Relaxed structures: Tl3VS4

In Tl3VS4, one S atom in 16 was replaced by N, Se or I. All runs used one cell of 32 atoms, in which the atoms and the lattice relaxed.

N substituting for S in Tl3VS4 (I-43m), 1 in 16, relaxed in PBEsol (Quantum ESPRESSO):
{"group": "R3m", "cell": {"a": 10.601, "c": 24.608}, "sites": [["N", "3a", 0, 0, 0.0638], ["S", "3a", 0, 0, 0.3346], ["S", "3a", 0, 0, 0.5797], ["S", "3a", 0, 0, 0.8356], ["S", "9b", 0.1007, 0.5504, 0.6373], ["S", "9b", 0.1084, 0.5542, 0.1341], ["S", "9b", 0.1096, 0.5548, 0.8884], ["S", "9b", 0.1106, 0.5553, 0.388], ["Tl", "9b", 0.0108, 0.5054, 0.2517], ["Tl", "9b", 0.0124, 0.5062, 0.5071], ["Tl", "9b", 0.014, 0.507, 0.0064], ["Tl", "9b", 0.0502, 0.5251, 0.7536], ["V", "3a", 0, 0, 0.2483], ["V", "3a", 0, 0, 0.4927], ["V", "3a", 0, 0, 0.7487], ["V", "3a", 0, 0, 0.9969]]}

Se substituting for S in Tl3VS4 (I-43m), 1 in 16, relaxed in PBEsol (Quantum ESPRESSO):
{"group": "R3m", "cell": {"a": 10.471, "c": 26.069}, "sites": [["S", "3a", 0, 0, 0.1668], ["S", "3a", 0, 0, 0.4162], ["S", "3a", 0, 0, 0.6662], ["S", "9b", 0.2219, 0.4439, 0.9438], ["S", "9b", 0.222, 0.4439, 0.4433], ["S", "9b", 0.2221, 0.4442, 0.1935], ["S", "9b", 0.2221, 0.4443, 0.6945], ["Se", "3a", 0, 0, 0.9124], ["Tl", "9b", 0.0032, 0.5016, 0.751], ["Tl", "9b", 0.0048, 0.5024, 0.501], ["Tl", "9b", 0.005, 0.5025, 0.001], ["Tl", "9b", 0.0108, 0.5054, 0.2526], ["V", "3a", 0, 0, 0.0003], ["V", "3a", 0, 0, 0.2491], ["V", "3a", 0, 0, 0.4987], ["V", "3a", 0, 0, 0.7486]]}

I substituting for S in Tl3VS4 (I-43m), 1 in 16, spin-polarized, relaxed in PBEsol (Quantum ESPRESSO):
{"group": "R3m", "cell": {"a": 10.561, "c": 26.15}, "sites": [["I", "3a", 0, 0, 0.9074], ["S", "3a", 0, 0, 0.1667], ["S", "3a", 0, 0, 0.4145], ["S", "3a", 0, 0, 0.6649], ["S", "9b", 0.2195, 0.1097, 0.7765], ["S", "9b", 0.2214, 0.1107, 0.5252], ["S", "9b", 0.2215, 0.443, 0.6984], ["S", "9b", 0.2217, 0.1108, 0.2761], ["Tl", "9b", 0.0034, 0.5017, 0.7497], ["Tl", "9b", 0.0149, 0.5074, 0.0026], ["Tl", "9b", 0.0416, 0.5208, 0.2566], ["Tl", "9b", 0.1673, 0.3346, 0.8308], ["V", "3a", 0, 0, 0.006], ["V", "3a", 0, 0, 0.2486], ["V", "3a", 0, 0, 0.4966], ["V", "3a", 0, 0, 0.7477]]}
